Crystal record: Cs2HfTiBr6 (P-3m1)

This crystal was derived from CsTiBr3 (P63/mmc) by replacing 50% of the Ti by Hf in an ordered pattern.

PBEsol: plane-wave DFT (GPAW), gave the structure
PET-OMat-S: machine-learned potential, relaxed for itself
LDA: plane-wave DFT (VASP), at the PBEsol geometry

Computing times, on virtual CPUs of a shared server
Method | k-points | One run
PBEsol (GPAW) | 5×5×5 | 95 s on 8 CPUs
LDA (VASP) | 5×5×5 | not given
PET-OMat-S | n/a | under 1 s on 1 CPU
One run is the wall time to compute the 10-atom cell from scratch, at fixed geometry with those k-points, plus any analysis of its bands, orbitals and charges, which differs between methods.

The density of states is a broadened average over interpolated bands, and can be 20% or more from the value at the Fermi level itself. PBEsol often misses the gap of magnetic compounds like this one. The formation energy's elemental references include the Br2 molecule. The spins were started parallel, and another order may lie lower.

Formation energy (eV/atom): PBEsol gives −1.521, PET-OMat-S gives −1.480
Spin moment per atom (μB): PBEsol gives 0.20, LDA gives 0.16
Volume per atom (Å³): PBEsol gives 30.68, PET-OMat-S gives 34.02
Bulk modulus (GPa): PET-OMat-S gives 13
Density of states within 0.4 eV of E_F (states/eV per atom): PBEsol gives 0.41, LDA gives 0.47

It has no band gap in PBEsol, and the states at the Fermi level are mainly Ti d and Hf d.

At 0 K, PET-OMat-S finds it unstable, with imaginary vibration at the zone centre (down to 95i cm⁻¹).

The crystal is trigonal (P-3m1). Its primitive cell in extended XYZ format, in Å:
10
Lattice="-7.8275 0 0 3.9138 -6.7789 0 0 0 5.7826" pbc="T T T"
Hf 0 0 0
Ti 0 0 2.891
Br -3.914 -4.505 4.337
Br -5.858 -1.137 4.337
Br 0 -2.274 1.446
Br -1.97 -1.137 4.337
Br -1.944 -5.642 1.446
Br 1.944 -5.642 1.446
Cs 0 -4.519 4.34
Cs -3.914 -2.26 1.442